Computed properties of Nb3VIr4 (I4/mmm)

Nb3VIr4 was derived from NbIr (P4/mmm) by replacing 25% of the Nb by V in an ordered pattern.

We optimised the atoms and lattice with plane-wave r2SCAN in VASP, keeping the symmetry. For comparison we relaxed it with PBEsol (GPAW) and the machine-learned potential PET-OMAD-S.

Computing times, on virtual CPUs of a shared Intel Xeon server
Method | k-points | One run
r2SCAN (VASP) | 10×10×10 | not given
r2SCAN (GPAW) | 10×10×10 | 4.1 min on 8 CPUs
PBEsol (GPAW) | 10×10×10 | 2.1 min on 8 CPUs
PET-OMAD-S | n/a | under 1 s on 1 CPU
One run is the wall time to compute the 8-atom cell from scratch, at fixed geometry with those k-points, plus any analysis of its bands, orbitals and charges, which differs between methods.

The density of states is a broadened average over interpolated bands, and can be 20% or more from the value at the Fermi level itself.

The crystal is tetragonal (I4/mmm). Its primitive cell in extended XYZ format, in Å:
8
Lattice="2.8342 2.8342 3.8252 -2.8342 2.8342 -3.8252 -2.8342 -2.8342 3.8252" pbc="T T T"
V 0 0 0
Nb -2.834 0 0
Nb 0 0 3.825
Nb 0 2.834 0
Ir 1.417 1.417 1.913
Ir -1.417 1.417 1.913
Ir -1.417 -1.417 1.913
Ir -1.417 1.417 -1.913

Formation energy (eV/atom): r2SCAN gives −0.573, PBEsol gives −0.502, PET-OMAD-S gives −0.489
Volume per atom (Å³): r2SCAN gives 15.36, PBEsol gives 15.04, PET-OMAD-S gives 15.07
Bulk modulus (GPa): PET-OMAD-S gives 265
Density of states within 0.4 eV of E_F (states/eV per atom): r2SCAN gives 0.87, PBEsol gives 0.91

It has no band gap in r2SCAN, and the states at the Fermi level are mainly Nb d, Ir d and V d.

At 0 K, PET-OMAD-S finds no imaginary vibration in a supercell of 64 atoms. Its r2SCAN energy of mixing from NbIr and VIr in the P4/mmm structure is +23 meV/atom.